Relaxed structures: Ga4Al11SiP4Sb12

A second Si atom was put on Al sites at different distances from the first, in Si-doped GaAl3PSb3. All runs used one cell of 32 atoms, in which the atoms and the lattice relaxed.

Ga4Al11SiP4Sb12 (Cm), relaxed in r2SCAN:
{"group": "Cm", "cell": {"a": 13.853, "b": 16.886, "c": 10.074, "beta": 133.41}, "sites": [["Al", "2a", 0.3143, 0, 0.6439], ["Al", "2a", 0.43, 0.5, 0.3308], ["Al", "2a", 0.4357, 0, 0.3354], ["Al", "4b", 0.0894, 0.3743, 0.1896], ["Al", "4b", 0.0895, 0.1234, 0.1895], ["Al", "4b", 0.3142, 0.2495, 0.6392], ["Al", "4b", 0.4337, 0.25, 0.3328], ["Ga", "4b", 0.1623, 0.1261, 0.8373], ["Ga", "4b", 0.1629, 0.376, 0.834], ["P", "2a", 0.1038, 0, 0.3321], ["P", "2a", 0.1116, 0.5, 0.339], ["P", "4b", 0.1039, 0.2493, 0.3278], ["Sb", "2a", 0.0137, 0.5, 0.6583], ["Sb", "2a", 0.0144, 0, 0.6605], ["Sb", "4b", 0.0153, 0.2507, 0.6583], ["Sb", "4b", 0.2757, 0.3744, 0.1746], ["Sb", "4b", 0.2775, 0.1245, 0.178], ["Sb", "4b", 0.3525, 0.1253, 0.8359], ["Sb", "4b", 0.3532, 0.3763, 0.8311], ["Si", "2a", 0.3171, 0.5, 0.6438]]}

Ga4Al11SiP4Sb12 (Cm), relaxed in PBEsol:
{"group": "Cm", "cell": {"a": 13.782, "b": 16.842, "c": 10.034, "beta": 133.37}, "sites": [["Al", "2a", 0.3134, 0, 0.6435], ["Al", "2a", 0.4298, 0.5, 0.3302], ["Al", "2a", 0.4369, 0, 0.3361], ["Al", "4b", 0.0893, 0.1231, 0.1896], ["Al", "4b", 0.0896, 0.3744, 0.1907], ["Al", "4b", 0.3134, 0.249, 0.6383], ["Al", "4b", 0.4342, 0.2501, 0.3327], ["Ga", "4b", 0.1616, 0.1262, 0.8378], ["Ga", "4b", 0.1627, 0.3761, 0.834], ["P", "2a", 0.1036, 0, 0.3313], ["P", "2a", 0.1132, 0.5, 0.3402], ["P", "4b", 0.1038, 0.2491, 0.3263], ["Sb", "2a", 0.0132, 0.5, 0.6579], ["Sb", "2a", 0.0143, 0, 0.6601], ["Sb", "4b", 0.0153, 0.2508, 0.6579], ["Sb", "4b", 0.2757, 0.3743, 0.1748], ["Sb", "4b", 0.2782, 0.1244, 0.1792], ["Sb", "4b", 0.3526, 0.1252, 0.8367], ["Sb", "4b", 0.3531, 0.3762, 0.8303], ["Si", "2a", 0.3174, 0.5, 0.6441]]}

Ga2Al5SiP2Sb6 (Cm), close pair, relaxed in r2SCAN:
{"group": "Cm", "cell": {"a": 13.738, "b": 16.74, "c": 10.073, "beta": 132.35}, "sites": [["Al", "2a", 0.0683, 0, 0.6574], ["Al", "2a", 0.179, 0.5, 0.3576], ["Al", "4b", 0.0636, 0.2497, 0.6616], ["Al", "4b", 0.183, 0.2447, 0.3554], ["Al", "4b", 0.4067, 0.3744, 0.7971], ["Al", "4b", 0.4228, 0.1257, 0.8271], ["Ga", "4b", 0.3308, 0.1243, 0.1632], ["Ga", "4b", 0.3357, 0.3767, 0.1663], ["P", "2a", 0.3923, 0.5, 0.6578], ["P", "2a", 0.4327, 0, 0.7212], ["P", "4b", 0.3904, 0.2464, 0.6623], ["Sb", "2a", 0.4809, 0, 0.3561], ["Sb", "2a", 0.4905, 0.5, 0.3325], ["Sb", "4b", 0.1297, 0.1237, 0.1425], ["Sb", "4b", 0.1479, 0.3727, 0.1738], ["Sb", "4b", 0.2245, 0.3752, 0.8262], ["Sb", "4b", 0.227, 0.1251, 0.8277], ["Sb", "4b", 0.4806, 0.2499, 0.337], ["Si", "2a", 0.0783, 0.5, 0.6905], ["Si", "2a", 0.1916, 0, 0.3461]]}

Ga2Al5SiP2Sb6 (Cm), close pair, relaxed in PBEsol:
{"group": "Cm", "cell": {"a": 13.604, "b": 16.7, "c": 10.053, "beta": 132.41}, "sites": [["Al", "2a", 0.069, 0, 0.6591], ["Al", "2a", 0.1764, 0.5, 0.3577], ["Al", "4b", 0.0635, 0.2498, 0.6624], ["Al", "4b", 0.1838, 0.2456, 0.3541], ["Al", "4b", 0.4046, 0.3749, 0.795], ["Al", "4b", 0.4226, 0.1258, 0.8261], ["Ga", "4b", 0.3288, 0.1254, 0.1612], ["Ga", "4b", 0.3418, 0.3782, 0.1711], ["P", "2a", 0.3914, 0.5, 0.6576], ["P", "2a", 0.416, 0, 0.7006], ["P", "4b", 0.3894, 0.2467, 0.6629], ["Sb", "2a", 0.0024, 0, 0.3421], ["Sb", "2a", 0.4759, 0, 0.3541], ["Sb", "4b", 0.1274, 0.1239, 0.1418], ["Sb", "4b", 0.1497, 0.3743, 0.1736], ["Sb", "4b", 0.2239, 0.3759, 0.8285], ["Sb", "4b", 0.2272, 0.1255, 0.8286], ["Sb", "4b", 0.4817, 0.2492, 0.3389], ["Si", "2a", 0.0745, 0.5, 0.6865], ["Si", "2a", 0.205, 0, 0.3539]]}

Ga2Al5SiP2Sb6 (Cm), middle pair, relaxed in r2SCAN:
{"group": "Cm", "cell": {"a": 13.729, "b": 16.788, "c": 10.061, "beta": 132.56}, "sites": [["Al", "2a", 0.0732, 0.5, 0.6822], ["Al", "2a", 0.1846, 0.5, 0.3543], ["Al", "4b", 0.0634, 0.2524, 0.6625], ["Al", "4b", 0.1833, 0.2452, 0.3549], ["Al", "4b", 0.4125, 0.3723, 0.8026], ["Al", "4b", 0.4164, 0.1233, 0.8219], ["Ga", "4b", 0.3319, 0.1212, 0.1657], ["Ga", "4b", 0.3364, 0.3728, 0.1651], ["P", "2a", 0.4005, 0.5, 0.6614], ["P", "2a", 0.4095, 0, 0.6981], ["P", "4b", 0.3902, 0.2445, 0.6632], ["Sb", "2a", 0.4862, 0.5, 0.3353], ["Sb", "2a", 0.4882, 0, 0.3526], ["Sb", "4b", 0.1337, 0.1213, 0.1515], ["Sb", "4b", 0.1464, 0.3722, 0.1684], ["Sb", "4b", 0.2199, 0.124, 0.8241], ["Sb", "4b", 0.2298, 0.3746, 0.8284], ["Sb", "4b", 0.4818, 0.2475, 0.3382], ["Si", "2a", 0.0692, 0, 0.6584], ["Si", "2a", 0.1962, 0, 0.3649]]}

Ga2Al5SiP2Sb6 (Cm), middle pair, relaxed in PBEsol:
{"group": "Cm", "cell": {"a": 13.702, "b": 16.824, "c": 10.012, "beta": 133.11}, "sites": [["Al", "2a", 0.3348, 0, 0.6453], ["Al", "2a", 0.3982, 0.5, 0.3325], ["Al", "4b", 0.1018, 0.3754, 0.1937], ["Al", "4b", 0.1047, 0.1236, 0.1899], ["Al", "4b", 0.3248, 0.2498, 0.6381], ["Al", "4b", 0.399, 0.2517, 0.3358], ["Ga", "4b", 0.169, 0.1216, 0.8319], ["Ga", "4b", 0.1739, 0.3724, 0.8372], ["P", "2a", 0.2255, 0.5, 0.3367], ["P", "2a", 0.2355, 0, 0.3332], ["P", "4b", 0.2216, 0.2503, 0.3269], ["Sb", "2a", 0.1424, 0.5, 0.6585], ["Sb", "2a", 0.1444, 0, 0.6517], ["Sb", "4b", 0.1429, 0.248, 0.6591], ["Sb", "4b", 0.3966, 0.1249, 0.1764], ["Sb", "4b", 0.4025, 0.3757, 0.1767], ["Sb", "4b", 0.475, 0.377, 0.8294], ["Sb", "4b", 0.4829, 0.1263, 0.8395], ["Si", "2a", 0.3237, 0.5, 0.6391], ["Si", "2a", 0.4051, 0, 0.3337]]}

Ga2Al5SiP2Sb6 (P1), far pair, relaxed in r2SCAN:
32
Lattice="-6.8408 0.0913 -7.3984 6.8611 0.1001 -7.4174 6.8455 -8.3984 0.1008" pbc="T T T"
Sb 4.251 -6.12 -13.443
Si 3.242 -4.059 -12.263
P 7.704 -8.214 -12.218
Al 0.149 -4.14 -9.956
Al 6.955 -4.013 -10.046
Sb -2.592 0.086 -9.972
Al 0.075 0.13 -10.05
Sb 4.276 -4.106 -9.903
Sb 11.241 -8.249 -9.793
Ga 3.449 -6.228 -8.553
Sb 7.705 -6.118 -8.617
Ga 10.336 -6.11 -8.578
Ga -3.428 -1.988 -8.602
Sb 0.879 -1.973 -8.605
Ga 3.518 -1.956 -8.605
Sb 0.819 -6.258 -8.491
Sb 4.293 -6.228 -6.062
Sb -2.642 -2.076 -6.08
Sb 4.326 -2.029 -6.107
Al 6.98 -6.225 -6.024
Al 0.075 -2.013 -6.024
Al 0.095 -6.222 -5.877
Al 7.021 -2.053 -5.915
P 7.629 -8.279 -4.96
Al 3.15 0.063 -4.99
P 0.825 -4.071 -4.912
Al 3.214 -4.109 -4.904
Al 3.236 -8.308 -4.782
P 7.775 -4.197 -4.845
Si 0.169 -0.036 -2.672
Sb 4.325 -4.15 -2.509
Sb 0.791 -2.061 -1.082

Ga2Al5SiP2Sb6 (P1), far pair, relaxed in PBEsol:
32
Lattice="-6.8511 -0.0001 -7.3072 6.8472 0.0037 -7.3035 6.8468 -8.4169 0.0039" pbc="T T T"
Sb 4.217 -6.311 -13.291
P 7.678 -8.393 -12.184
Si 3.222 -4.209 -12.161
Al 6.92 -4.21 -9.972
Al 6.956 -8.41 -9.909
Al 0.13 -4.198 -9.929
Sb 11.163 -8.397 -9.777
Sb 4.263 -4.223 -9.812
Sb -2.537 -0.021 -9.794
Ga 3.449 -6.355 -8.518
Sb 0.809 -6.349 -8.516
Sb 7.719 -6.29 -8.511
Ga 10.353 -6.254 -8.507
Ga -3.393 -2.128 -8.534
Sb 0.868 -2.093 -8.48
Ga 3.5 -2.098 -8.494
Sb 4.302 -6.291 -6.042
Sb -2.63 -2.126 -6.016
Sb 4.302 -2.094 -6.009
Al 0.066 -6.327 -5.896
Al 6.981 -6.311 -5.908
Al 0.063 -2.121 -5.894
Al 6.982 -2.068 -5.906
Al 3.207 -8.384 -4.868
P 0.811 -4.215 -4.929
Al 3.189 -4.203 -4.893
P 7.759 -4.201 -4.898
P 0.762 -0.016 -4.838
Al 3.149 -0.026 -4.832
Si 0.063 -0.004 -2.615
Sb 4.336 -4.195 -2.537
Sb 0.815 -2.089 -1.241
